Orthorhombic NbTaAl from first principles

This crystal was built from NbVAl (Imma) by replacing V by W, then replacing W by Ta.

The geometry is from r2SCAN (our DFT code, 500 eV cutoff) under symmetry constraints. Values from the hybrid HSE06 (our DFT code), PBEsol (our DFT code) and the machine-learned potential PET-OMat-S follow a separate relaxation.

Computing times, on virtual CPUs of a shared AMD EPYC server
Method | k-points | One run
r2SCAN (our DFT code) | 10×10×10 | 81 s on 1 CPU
PBEsol (our DFT code) | 10×10×10 | 85 s on 1 CPU
OFR2 (VASP) | 10×10×10 | not given
r2SCAN+SOC (our DFT code) | 10×10×10 | 2 min on 2 CPUs
HSEsol (our DFT code) | 8×8×8 | 50 s on 6 CPUs
HSE06 (our DFT code) | 8×8×8 | 94 s on 6 CPUs
PET-OMat-S | n/a | under 1 s on 1 CPU
PBEsol+DMFT (w2dynamics) | 8×8×8 | not given
One run is the wall time to compute the 6-atom cell from scratch, at fixed geometry with those k-points, plus any analysis of its bands, orbitals and charges, which differs between methods. DMFT's k-points and times are for primitive cells, which can have fewer atoms, and one run covers its bands and all the iterations of its loop.

HSE06 tends to make a metal's bands too wide and its moments too large, so a GGA is often nearer to measurement. The density of states is a broadened average over interpolated bands, and can be 20% or more from the value at the Fermi level itself.

data_NbTaAl
_symmetry_space_group_name_H-M 'Imma'
_symmetry_Int_Tables_number 74
_cell_length_a 5.211
_cell_length_b 5.297
_cell_length_c 7.644
_cell_angle_alpha 90
_cell_angle_beta 90
_cell_angle_gamma 90
loop_
_atom_site_label
_atom_site_fract_x
_atom_site_fract_y
_atom_site_fract_z
Al1 0.25 0.25 0.75
Ta1 0 0 0.5
Nb1 0 0.25 0.1214

At 0 K, r2SCAN finds no imaginary vibration at the zone centre.

Property | r2SCAN | HSE06 | PBEsol | PET-OMat-S
Formation energy (eV/atom) | −0.127 | −0.150 | −0.066 | −0.075
Volume per atom (Å³) | 17.58 | 17.51 | 17.27 | 17.79
Bulk modulus (GPa) | n/a | n/a | 171 | 155
Density of states at E_F (states/eV per atom) | 0.66 | 0.51 | 0.74 | n/a
Shear modulus (GPa) | n/a | n/a | 91 | 72
Debye temperature from elasticity (K) | n/a | n/a | 393 | 354
Highest phonon at Γ (cm⁻¹) | 504 | 511 | 505 | 480

It has no band gap in r2SCAN, and the states at the Fermi level are mainly Nb d and Ta d. It has none in HSEsol or HSE06 either. Dynamical mean-field theory (PBEsol+DMFT in w2dynamics; U = 3 eV and J = 0.48 eV on Nb d) describes the paramagnet at 600 K. Such results depend on U and J. The paramagnet is a Fermi liquid. It has a mass enhancement of 1.1 and no large unscreened d moment.